Relaxed structures: Hf5Zn

Films of Hf5Zn with (110) faces were cut to different thicknesses. Each has the bulk's composition, and bare surfaces. The in-plane lattice was held at the bulk's, and all atoms relaxed.

Hf5Zn (P4/mmm), relaxed in r2SCAN+D3(BJ):
{"group": "P4/mmm", "cell": {"a": 3.168, "c": 12.365}, "sites": [["Hf", "1a", 0, 0, 0], ["Hf", "2g", 0, 0, 0.3545], ["Hf", "2h", 0.5, 0.5, 0.1816], ["Zn", "1d", 0.5, 0.5, 0.5]]}

The (110) surface of Hf5Zn (P4/mmm), 4.4 Å film, relaxed in r2SCAN:
12
Lattice="12.4416 0 0 0 4.5005 0 0 0 15.2226" pbc="T T F"
Zn 6.221 0 6.505
Hf 0 2.25 6.645
Hf 4.406 2.25 6.577
Hf 8.036 2.25 6.577
Hf 2.235 0 6.665
Hf 10.206 0 6.665
Hf 0 0 8.577
Hf 4.406 0 8.646
Hf 8.036 0 8.646
Hf 2.235 2.25 8.558
Hf 10.206 2.25 8.558
Zn 6.221 2.25 8.717

The (110) surface of Hf5Zn (P4/mmm), 4.4 Å film, relaxed in PBEsol:
12
Lattice="12.3175 0 0 0 4.4452 0 0 0 15.2226" pbc="T T F"
Zn 6.159 0 6.545
Hf 0 2.223 6.643
Hf 4.327 2.223 6.589
Hf 7.99 2.223 6.589
Hf 2.193 0 6.661
Hf 10.125 0 6.661
Hf 0 0 8.579
Hf 4.327 0 8.634
Hf 7.99 0 8.634
Hf 2.193 2.223 8.562
Hf 10.125 2.223 8.562
Zn 6.159 2.223 8.677

The (110) surface of Hf5Zn (P4/mmm), 4.4 Å film, relaxed in r2SCAN+D3(BJ):
12
Lattice="12.3645 0 0 0 4.4801 0 0 0 15.2226" pbc="T T F"
Zn 6.182 0 6.488
Hf 0 2.24 6.641
Hf 4.389 2.24 6.569
Hf 7.975 2.24 6.569
Hf 2.228 0 6.662
Hf 10.137 0 6.662
Hf 0 0 8.581
Hf 2.228 2.24 8.561
Hf 10.137 2.24 8.561
Hf 4.389 0 8.653
Hf 7.975 0 8.653
Zn 6.182 2.24 8.734

The (110) surface of Hf5Zn (P4/mmm), 6.7 Å film, relaxed in r2SCAN:
18
Lattice="12.4416 0 0 0 4.5005 0 0 0 17.4451" pbc="T T F"
Zn 6.221 0 6.336
Hf 4.514 2.25 6.55
Hf 7.928 2.25 6.55
Hf 2.289 0 6.721
Hf 10.152 0 6.721
Hf 0 2.25 6.743
Hf 0 0 8.723
Hf 4.497 0 8.723
Hf 7.945 0 8.723
Hf 2.292 2.25 8.723
Zn 6.221 2.25 8.723
Hf 10.15 2.25 8.723
Hf 2.289 0 10.724
Hf 10.152 0 10.724
Hf 0 2.25 10.702
Hf 4.514 2.25 10.895
Hf 7.928 2.25 10.895
Zn 6.221 0 11.109

The (110) surface of Hf5Zn (P4/mmm), 6.7 Å film, relaxed in PBEsol:
18
Lattice="12.3175 0 0 0 4.4452 0 0 0 17.4451" pbc="T T F"
Zn 6.159 0 6.391
Hf 4.44 2.223 6.574
Hf 7.878 2.223 6.574
Hf 2.25 0 6.72
Hf 10.068 0 6.72
Hf 0 2.223 6.725
Hf 0 0 8.723
Hf 4.42 0 8.723
Hf 7.897 0 8.723
Hf 2.237 2.223 8.723
Zn 6.159 2.223 8.723
Hf 10.08 2.223 8.723
Hf 2.25 0 10.725
Hf 10.068 0 10.725
Hf 0 2.223 10.72
Hf 4.44 2.223 10.871
Hf 7.878 2.223 10.871
Zn 6.159 0 11.054

The (110) surface of Hf5Zn (P4/mmm), 6.7 Å film, relaxed in r2SCAN+D3(BJ):
18
Lattice="12.3645 0 0 0 4.4801 0 0 0 17.4451" pbc="T T F"
Zn 6.182 0 6.336
Hf 4.483 2.24 6.541
Hf 7.882 2.24 6.541
Hf 2.271 0 6.704
Hf 10.093 0 6.704
Hf 0 2.24 6.718
Hf 0 0 8.723
Hf 4.464 0 8.723
Hf 7.9 0 8.723
Hf 2.273 2.24 8.723
Zn 6.182 2.24 8.723
Hf 10.092 2.24 8.723
Hf 2.271 0 10.741
Hf 10.093 0 10.741
Hf 0 2.24 10.727
Hf 4.483 2.24 10.904
Hf 7.882 2.24 10.904
Zn 6.182 0 11.109

The (110) surface of Hf5Zn (P4/mmm), 8.9 Å film, relaxed in r2SCAN:
24
Lattice="12.4416 0 0 0 4.5005 0 0 0 19.6677" pbc="T T F"
Zn 6.221 0 6.468
Hf 0 2.25 6.499
Hf 2.256 0 6.578
Hf 10.186 0 6.578
Hf 4.491 2.25 6.577
Hf 7.95 2.25 6.577
Hf 0 0 8.494
Hf 2.233 2.25 8.591
Hf 10.208 2.25 8.591
Hf 4.358 0 8.705
Hf 8.083 0 8.705
Zn 6.221 2.25 8.799
Zn 6.221 0 10.869
Hf 4.358 2.25 10.963
Hf 8.083 2.25 10.963
Hf 2.233 0 11.077
Hf 10.208 0 11.077
Hf 0 2.25 11.174
Hf 4.491 0 13.09
Hf 7.95 0 13.09
Hf 2.256 2.25 13.09
Hf 10.186 2.25 13.09
Hf 0 0 13.169
Zn 6.221 2.25 13.2

The (110) surface of Hf5Zn (P4/mmm), 8.9 Å film, relaxed in PBEsol:
24
Lattice="12.3175 0 0 0 4.4452 0 0 0 19.6677" pbc="T T F"
Zn 6.159 0 6.505
Hf 0 2.223 6.53
Hf 2.229 0 6.598
Hf 10.088 0 6.598
Hf 4.432 2.223 6.603
Hf 7.885 2.223 6.603
Hf 0 0 8.513
Hf 2.193 2.223 8.608
Hf 10.125 2.223 8.608
Hf 4.308 0 8.713
Hf 8.01 0 8.713
Zn 6.159 2.223 8.816
Zn 6.159 0 10.852
Hf 4.308 2.223 10.955
Hf 8.01 2.223 10.955
Hf 2.193 0 11.06
Hf 10.125 0 11.06
Hf 0 2.223 11.155
Hf 0 0 13.138
Hf 4.432 0 13.065
Hf 7.885 0 13.065
Hf 2.229 2.223 13.07
Hf 10.088 2.223 13.07
Zn 6.159 2.223 13.162

The (110) surface of Hf5Zn (P4/mmm), 8.9 Å film, relaxed in r2SCAN+D3(BJ):
24
Lattice="12.3645 0 0 0 4.4801 0 0 0 19.6677" pbc="T T F"
Zn 6.182 0 6.443
Hf 0 2.24 6.503
Hf 2.244 0 6.574
Hf 10.12 0 6.574
Hf 4.472 2.24 6.557
Hf 7.892 2.24 6.557
Hf 0 0 8.505
Hf 2.234 2.24 8.595
Hf 10.13 2.24 8.595
Hf 4.347 0 8.701
Hf 8.018 0 8.701
Zn 6.182 2.24 8.801
Zn 6.182 0 10.866
Hf 4.347 2.24 10.967
Hf 8.018 2.24 10.967
Hf 2.234 0 11.073
Hf 10.13 0 11.073
Hf 0 2.24 11.163
Hf 4.472 0 13.111
Hf 7.892 0 13.111
Hf 2.244 2.24 13.093
Hf 10.12 2.24 13.093
Hf 0 0 13.165
Zn 6.182 2.24 13.224
